Crystal record: TiCuAl2 (R-3m)

The starting structure is that of Al (Fm-3m), with 1/4 of the Al replaced by Ti and 1/4 of the Al replaced by Cu in one ordered arrangement.

The geometry is from r2SCAN (our DFT code, 500 eV cutoff) under symmetry constraints. Single-point runs followed with the hybrid HSE06 (our DFT code). Values from PBEsol (our DFT code) follow a separate relaxation.

Computing times, on virtual CPUs of a shared AMD EPYC server
Method | k-points | One run
r2SCAN (our DFT code) | 14×14×14 | 1.6 min on 2 CPUs
r2SCAN (VASP) | 14×14×14 | not given
PBEsol (our DFT code) | 14×14×14 | 99 s on 1 CPU
r2SCAN+D3(BJ) (our DFT code) | 14×14×14 | 2.2 min on 1 CPU
HSE06 (our DFT code) | 13×13×13 | 78 s on 16 CPUs
HISS (our DFT code) | 13×13×13 | 79 s on 16 CPUs
One run is the wall time to compute the 8-atom cell from scratch, at fixed geometry with those k-points, plus any analysis of its bands, orbitals and charges, which differs between methods.

HSE06 tends to make a metal's bands too wide and its moments too large, so a GGA is often nearer to measurement. The density of states is a broadened average over interpolated bands, and can be 20% or more from the value at the Fermi level itself.

The crystal is trigonal (R-3m). Its primitive cell in JSON:
{"lattice_angstrom": [[-2.8286, 0.0, 0.0], [-1.4143, -2.4496, 0.0], [0.0, -1.6331, 17.4292]], "species": ["Al", "Al", "Al", "Al", "Ti", "Ti", "Cu", "Cu"], "fractional": [[0.2484, 0.5032, 0.7452], [0.871, 0.258, 0.613], [0.129, 0.742, 0.387], [0.7516, 0.4968, 0.2548], [0.3746, 0.2509, 0.1237], [0.6254, 0.7491, 0.8763], [0.0, 0.0, 0.0], [0.5, 0.0, 0.5]]}

Formation energy (eV/atom): r2SCAN gives −0.056, PBEsol gives −0.061
Volume per atom (Å³): r2SCAN gives 15.10, PBEsol gives 14.94
Bulk modulus (GPa): PBEsol gives 106
Density of states at E_F (states/eV per atom): r2SCAN gives 0.74, HSE06 gives 0.58, PBEsol gives 0.76
Highest phonon at Γ (cm⁻¹): PBEsol gives 336

It has no band gap in r2SCAN. It has none in HSE06 or HISS either.

At 0 K, PBEsol finds no imaginary vibration at the zone centre.